Relaxed structures: Sr4SbAs

In Sr4SbAs, every Sr atom was replaced by Ca or Ba. Each began in the structure of Sr4SbAs, and the atoms and the lattice relaxed within its symmetry.

Sr4SbAs (P4/mmm), relaxed in LDA (VASP):
{"group": "P4/mmm", "cell": {"a": 5.263, "c": 7.488}, "sites": [["As", "1d", 0.5, 0.5, 0.5], ["Sb", "1a", 0, 0, 0], ["Sr", "4i", 0, 0.5, 0.2632]]}

Sr4SbAs (P4/mmm), relaxed in r2SCAN+SOC (our DFT code):
{"group": "P4/mmm", "cell": {"a": 5.382, "c": 7.652}, "sites": [["As", "1d", 0.5, 0.5, 0.5], ["Sb", "1a", 0, 0, 0], ["Sr", "4i", 0, 0.5, 0.2629]]}

Sr4SbAs (P4/mmm), relaxed in AM05 (SIESTA):
{"group": "P4/mmm", "cell": {"a": 5.256, "c": 7.598}, "sites": [["As", "1d", 0.5, 0.5, 0.5], ["Sb", "1a", 0, 0, 0], ["Sr", "4i", 0, 0.5, 0.2706]]}

Ca4SbAs (P4/mmm), relaxed in PBEsol (our DFT code):
{"group": "P4/mmm", "cell": {"a": 5.015, "c": 7.154}, "sites": [["As", "1d", 0.5, 0.5, 0.5], ["Ca", "4i", 0, 0.5, 0.2638], ["Sb", "1a", 0, 0, 0]]}

Ca4SbAs (P4/mmm), relaxed in LDA (VASP):
{"group": "P4/mmm", "cell": {"a": 4.954, "c": 7.067}, "sites": [["As", "1d", 0.5, 0.5, 0.5], ["Ca", "4i", 0, 0.5, 0.2643], ["Sb", "1a", 0, 0, 0]]}

Ca4SbAs (P4/mmm), relaxed in r2SCAN+SOC (our DFT code):
{"group": "P4/mmm", "cell": {"a": 5.058, "c": 7.216}, "sites": [["As", "1d", 0.5, 0.5, 0.5], ["Ca", "4i", 0, 0.5, 0.2646], ["Sb", "1a", 0, 0, 0]]}

Ca4SbAs (P4/mmm), relaxed in OFR2 (VASP):
{"group": "P4/mmm", "cell": {"a": 5.014, "c": 7.15}, "sites": [["As", "1d", 0.5, 0.5, 0.5], ["Ca", "4i", 0, 0.5, 0.2638], ["Sb", "1a", 0, 0, 0]]}

Ca4SbAs (P4/mmm), relaxed in HSE06 (our DFT code):
{"group": "P4/mmm", "cell": {"a": 5.072, "c": 7.23}, "sites": [["As", "1d", 0.5, 0.5, 0.5], ["Ca", "4i", 0, 0.5, 0.2647], ["Sb", "1a", 0, 0, 0]]}

Ca4SbAs (P4/mmm), relaxed in HSE12 (our DFT code):
{"group": "P4/mmm", "cell": {"a": 5.069, "c": 7.227}, "sites": [["As", "1d", 0.5, 0.5, 0.5], ["Ca", "4i", 0, 0.5, 0.2651], ["Sb", "1a", 0, 0, 0]]}

Ca4SbAs (P4/mmm), relaxed in AM05 (SIESTA):
{"group": "P4/mmm", "cell": {"a": 4.979, "c": 7.122}, "sites": [["As", "1d", 0.5, 0.5, 0.5], ["Ca", "4i", 0, 0.5, 0.2665], ["Sb", "1a", 0, 0, 0]]}

Ba4SbAs (P4/mmm), relaxed in PBEsol (our DFT code):
{"group": "P4/mmm", "cell": {"a": 5.594, "c": 7.9}, "sites": [["As", "1d", 0.5, 0.5, 0.5], ["Ba", "4i", 0, 0.5, 0.2658], ["Sb", "1a", 0, 0, 0]]}

Ba4SbAs (P4/mmm), relaxed in LDA (VASP):
{"group": "P4/mmm", "cell": {"a": 5.53, "c": 7.796}, "sites": [["As", "1d", 0.5, 0.5, 0.5], ["Ba", "4i", 0, 0.5, 0.2682], ["Sb", "1a", 0, 0, 0]]}

Ba4SbAs (P4/mmm), relaxed in r2SCAN+SOC (our DFT code):
{"group": "P4/mmm", "cell": {"a": 5.684, "c": 8.045}, "sites": [["As", "1d", 0.5, 0.5, 0.5], ["Ba", "4i", 0, 0.5, 0.2652], ["Sb", "1a", 0, 0, 0]]}

Ba4SbAs (P4/mmm), relaxed in OFR2 (VASP):
{"group": "P4/mmm", "cell": {"a": 5.605, "c": 7.929}, "sites": [["As", "1d", 0.5, 0.5, 0.5], ["Ba", "4i", 0, 0.5, 0.2654], ["Sb", "1a", 0, 0, 0]]}

Ba4SbAs (P4/mmm), relaxed in HSE06 (our DFT code):
{"group": "P4/mmm", "cell": {"a": 5.668, "c": 8.066}, "sites": [["As", "1d", 0.5, 0.5, 0.5], ["Ba", "4i", 0, 0.5, 0.2651], ["Sb", "1a", 0, 0, 0]]}

Ba4SbAs (P4/mmm), relaxed in HSE12 (our DFT code):
{"group": "P4/mmm", "cell": {"a": 5.663, "c": 8.061}, "sites": [["As", "1d", 0.5, 0.5, 0.5], ["Ba", "4i", 0, 0.5, 0.2658], ["Sb", "1a", 0, 0, 0]]}

Ba4SbAs (P4/mmm), relaxed in AM05 (SIESTA):
{"group": "P4/mmm", "cell": {"a": 5.535, "c": 7.911}, "sites": [["As", "1d", 0.5, 0.5, 0.5], ["Ba", "4i", 0, 0.5, 0.2781], ["Sb", "1a", 0, 0, 0]]}

Ba4SbAs (P4/mmm), held on the lattice of Sr4SbAs, relaxed in r2SCAN (our DFT code):
{"group": "P4/mmm", "cell": {"a": 5.383, "c": 7.655}, "sites": [["As", "1d", 0.5, 0.5, 0.5], ["Ba", "4i", 0, 0.5, 0.2678], ["Sb", "1a", 0, 0, 0]]}

Ba4SbAs (P4/mmm), held on the lattice of Sr4SbAs, relaxed in PBEsol (our DFT code):
{"group": "P4/mmm", "cell": {"a": 5.325, "c": 7.572}, "sites": [["As", "1d", 0.5, 0.5, 0.5], ["Ba", "4i", 0, 0.5, 0.2691], ["Sb", "1a", 0, 0, 0]]}

Ba4SbAs (P4/mmm), held on the lattice of Sr4SbAs, relaxed in LDA (VASP):
{"group": "P4/mmm", "cell": {"a": 5.264, "c": 7.489}, "sites": [["As", "1d", 0.5, 0.5, 0.5], ["Ba", "4i", 0, 0.5, 0.2711], ["Sb", "1a", 0, 0, 0]]}

Ba4SbAs (P4/mmm), held on the lattice of Sr4SbAs, relaxed in r2SCAN+SOC (our DFT code):
{"group": "P4/mmm", "cell": {"a": 5.382, "c": 7.652}, "sites": [["As", "1d", 0.5, 0.5, 0.5], ["Ba", "4i", 0, 0.5, 0.2677], ["Sb", "1a", 0, 0, 0]]}

Ba4SbAs (P4/mmm), held on the lattice of Sr4SbAs, relaxed in OFR2 (VASP):
{"group": "P4/mmm", "cell": {"a": 5.334, "c": 7.585}, "sites": [["As", "1d", 0.5, 0.5, 0.5], ["Ba", "4i", 0, 0.5, 0.268], ["Sb", "1a", 0, 0, 0]]}

Ba4SbAs (P4/mmm), held on the lattice of Sr4SbAs, relaxed in HSE06 (our DFT code):
{"group": "P4/mmm", "cell": {"a": 5.385, "c": 7.665}, "sites": [["As", "1d", 0.5, 0.5, 0.5], ["Ba", "4i", 0, 0.5, 0.2676], ["Sb", "1a", 0, 0, 0]]}

Ba4SbAs (P4/mmm), held on the lattice of Sr4SbAs, relaxed in HSE12 (our DFT code):
{"group": "P4/mmm", "cell": {"a": 5.381, "c": 7.66}, "sites": [["As", "1d", 0.5, 0.5, 0.5], ["Ba", "4i", 0, 0.5, 0.2682], ["Sb", "1a", 0, 0, 0]]}

Ba4SbAs (P4/mmm), held on the lattice of Sr4SbAs, relaxed in AM05 (SIESTA):
{"group": "P4/mmm", "cell": {"a": 5.258, "c": 7.584}, "sites": [["As", "1d", 0.5, 0.5, 0.5], ["Ba", "4i", 0, 0.5, 0.2753], ["Sb", "1a", 0, 0, 0]]}
